Relaxed structures: LaOCl

Films of LaOCl with (100) faces were cut to different thicknesses. Each has the bulk's composition, and bare surfaces. The in-plane lattice was held at the bulk's, and all atoms relaxed.

The (100) surface of LaOCl (P4/nmm), 4.1 Å film, relaxed in PBE:
6
Lattice="4.1324 0 0 0 6.9949 0 0 0 15.0662" pbc="T T F"
Cl 2.066 4.057 5.933
O 0 0.643 6.788
La 2.066 1.476 7.443
La 0 5.519 7.624
O 2.066 6.352 8.278
Cl 0 2.938 9.134

The (100) surface of LaOCl (P4/nmm), 4.1 Å film, relaxed in r2SCAN:
6
Lattice="4.1197 0 0 0 6.9484 0 0 0 15.0662" pbc="T T F"
Cl 2.06 4.065 5.945
O 0 0.623 6.769
La 2.06 1.467 7.399
La 0 5.482 7.667
O 2.06 6.325 8.297
Cl 0 2.884 9.121

The (100) surface of LaOCl (P4/nmm), 6.2 Å film, relaxed in PBE:
9
Lattice="4.1324 0 0 0 6.9949 0 0 0 17.1324" pbc="T T F"
Cl 2.066 4.267 6.469
O 0 0.232 6.565
La 2.066 1.204 6.648
Cl 0 2.582 8.566
La 0 5.701 8.566
O 2.066 6.923 8.566
La 2.066 1.204 10.484
O 0 0.232 10.567
Cl 2.066 4.267 10.664

The (100) surface of LaOCl (P4/nmm), 6.2 Å film, relaxed in r2SCAN:
9
Lattice="4.1197 0 0 0 6.9484 0 0 0 17.1324" pbc="T T F"
Cl 2.06 4.272 6.493
O 0 0.219 6.569
La 2.06 1.185 6.647
Cl 0 2.554 8.566
La 0 5.649 8.566
O 2.06 6.881 8.566
La 2.06 1.185 10.486
O 0 0.219 10.563
Cl 2.06 4.272 10.639

The (100) surface of LaOCl (P4/nmm), 8.3 Å film, relaxed in PBE:
12
Lattice="4.1324 0 0 0 6.9949 0 0 0 19.1986" pbc="T T F"
Cl 2.066 4.433 6.437
O 0 0.436 6.565
La 2.066 1.452 6.79
La 0 5.863 8.352
O 2.066 0.059 8.583
Cl 0 2.643 8.711
Cl 2.066 4.352 10.488
O 0 6.936 10.616
La 2.066 1.131 10.847
La 0 5.543 12.408
O 2.066 6.559 12.634
Cl 0 2.562 12.761

The (100) surface of LaOCl (P4/nmm), 8.3 Å film, relaxed in r2SCAN:
12
Lattice="4.1197 0 0 0 6.9484 0 0 0 19.1986" pbc="T T F"
Cl 2.06 4.404 6.462
O 0 0.405 6.571
La 2.06 1.411 6.779
La 0 5.801 8.378
O 2.06 0.053 8.588
Cl 0 2.607 8.717
Cl 2.06 4.341 10.482
O 0 6.896 10.611
La 2.06 1.148 10.821
La 0 5.537 12.42
O 2.06 6.543 12.627
Cl 0 2.545 12.736

The (100) surface of LaOCl (P4/nmm), 10.3 Å film, relaxed in PBE:
15
Lattice="4.1324 0 0 0 6.9949 0 0 0 21.2648" pbc="T T F"
Cl 2.066 4.28 6.471
O 0 0.295 6.553
La 2.066 1.276 6.704
La 0 5.725 8.461
O 2.066 6.937 8.545
Cl 0 2.565 8.699
La 2.066 1.109 10.632
Cl 2.066 4.42 10.632
O 0 6.905 10.632
Cl 0 2.565 12.566
O 2.066 6.937 12.719
La 0 5.725 12.804
La 2.066 1.276 14.561
O 0 0.295 14.712
Cl 2.066 4.28 14.794

The (100) surface of LaOCl (P4/nmm), 10.3 Å film, relaxed in r2SCAN:
15
Lattice="4.1197 0 0 0 6.9484 0 0 0 21.2648" pbc="T T F"
Cl 2.06 4.275 6.495
O 0 0.281 6.565
La 2.06 1.257 6.706
La 0 5.679 8.476
O 2.06 6.895 8.554
Cl 0 2.543 8.7
La 2.06 1.116 10.632
Cl 2.06 4.392 10.632
O 0 6.861 10.632
Cl 0 2.543 12.564
O 2.06 6.895 12.71
La 0 5.679 12.789
La 2.06 1.257 14.558
O 0 0.281 14.699
Cl 2.06 4.275 14.77
